Relaxed structures: InBi

The amount of Sn in strained InBi was varied, by putting it in place of one Bi atom in cells of 32, 16 and 8 atoms. In each cell the atoms and the lattice normal to the strained plane relaxed.

InBi (P4/nmm), under +0.5% of biaxial strain in the (001) plane, relaxed in PBE (VASP):
{"group": "P4/nmm", "origin": 2, "cell": {"a": 4.995, "c": 4.999}, "sites": [["Bi", "2c", 0.25, 0.25, 0.6056], ["In", "2a", 0.25, 0.75, 0]]}

Sn substituting for Bi in InBi (P4/nmm), under +0.5% of biaxial strain in the (001) plane, 6.25% Sn, relaxed in PBE (VASP):
{"group": "I4mm", "cell": {"a": 9.991, "c": 19.857}, "sites": [["Bi", "2a", 0, 0, 0.3494], ["Bi", "2a", 0, 0, 0.5956], ["Bi", "2a", 0, 0, 0.8471], ["Bi", "4b", 0, 0.5, 0.0981], ["Bi", "4b", 0, 0.5, 0.3491], ["Bi", "8c", 0.2487, 0.2487, 0.1498], ["Bi", "8c", 0.2494, 0.2494, 0.9008], ["In", "8d", 0, 0.2415, 0.0031], ["In", "8d", 0, 0.2493, 0.2499], ["In", "8d", 0, 0.2513, 0.7487], ["In", "8d", 0, 0.2521, 0.4988], ["Sn", "2a", 0, 0, 0.1092]]}

Sn substituting for Bi in InBi (P4/nmm), under +0.5% of biaxial strain in the (001) plane, 12.5% Sn, relaxed in PBE (VASP):
{"group": "I4mm", "cell": {"a": 9.991, "c": 9.863}, "sites": [["Bi", "2a", 0, 0, 0.0559], ["Bi", "4b", 0, 0.5, 0.0485], ["Bi", "8c", 0.2487, 0.2487, 0.4553], ["In", "8d", 0, 0.2421, 0.7464], ["In", "8d", 0, 0.2525, 0.2529], ["Sn", "2a", 0, 0, 0.5291]]}

Sn substituting for Bi in InBi (P4/nmm), under +0.5% of biaxial strain in the (001) plane, 25% Sn, relaxed in PBE (VASP):
{"group": "I4mm", "cell": {"a": 7.064, "c": 9.666}, "sites": [["Bi", "2a", 0, 0, 0.0525], ["Bi", "4b", 0, 0.5, 0.465], ["In", "8c", 0.2402, 0.2402, 0.7492], ["Sn", "2a", 0, 0, 0.5206]]}
